Monoclinic Ti6Co5Ni3Zn2 from first principles

Ti6Co5Ni3Zn2 was modelled from Ti3Co4Zn (R-3m) by replacing 37.5% of the Co by Ni in an ordered pattern.

How was it computed?
We optimised the atoms and lattice with plane-wave PBEsol, keeping the symmetry. For comparison we relaxed it with the machine-learned potential MACE-MPA-0.

Computing times, on virtual CPUs of a shared Intel Xeon server
Method | k-points | One run
PBEsol | 8×5×5 | 2.7 min on 16 CPUs
MACE-MPA-0 | n/a | under 1 s on 1 CPU
One run is the wall time to compute the 16-atom cell from scratch, at fixed geometry with those k-points, plus any analysis of its bands, orbitals and charges, which differs between methods.

The spins were started parallel, and another order may lie lower.

Where are the atoms?
The crystal is monoclinic, Pm (No. 6), with a = 7.137 Å, b = 4.108 Å, c = 7.181 Å, β = 109.6°. Its sites are Ti 1a (0.001, 0, 0.995), 1b (0.496, 1/2, 0.995), 1b (0.746, 1/2, 0.734), 1a (0.243, 0, 0.734), 1b (0.255, 1/2, 0.265), 1a (0.756, 0, 0.266); Ni 1b (0.621, 1/2, 0.364), 1a (0.121, 0, 0.362), 1a (0.629, 0, 0.885); Co 1b (0.379, 1/2, 0.644), 1a (0.882, 0, 0.643), 1a (0.372, 0, 0.113), 1b (0.871, 1/2, 0.113), 1b (0.128, 1/2, 0.886); Zn 1a (0.500, 0, 0.501), 1b (0.000, 1/2, 0.499).

What is known of its stability?
At 0 K, MACE-MPA-0 finds no imaginary vibration in a supercell of 32 atoms. Its PBEsol energy of mixing from Ti3Co4Zn and Ti3Ni4Zn in the R-3m structure is +10 meV/atom.

What does the calculation predict?
Property | PBEsol | MACE-MPA-0
Formation energy (eV/atom) | −0.401 | −0.392
Spin moment per atom (μB) | 0.05 | n/a
Volume per atom (Å³) | 12.40 | 12.96
Bulk modulus (GPa) | n/a | 163

It has no band gap in PBEsol, and the states at the Fermi level are mainly Ti d and Co d.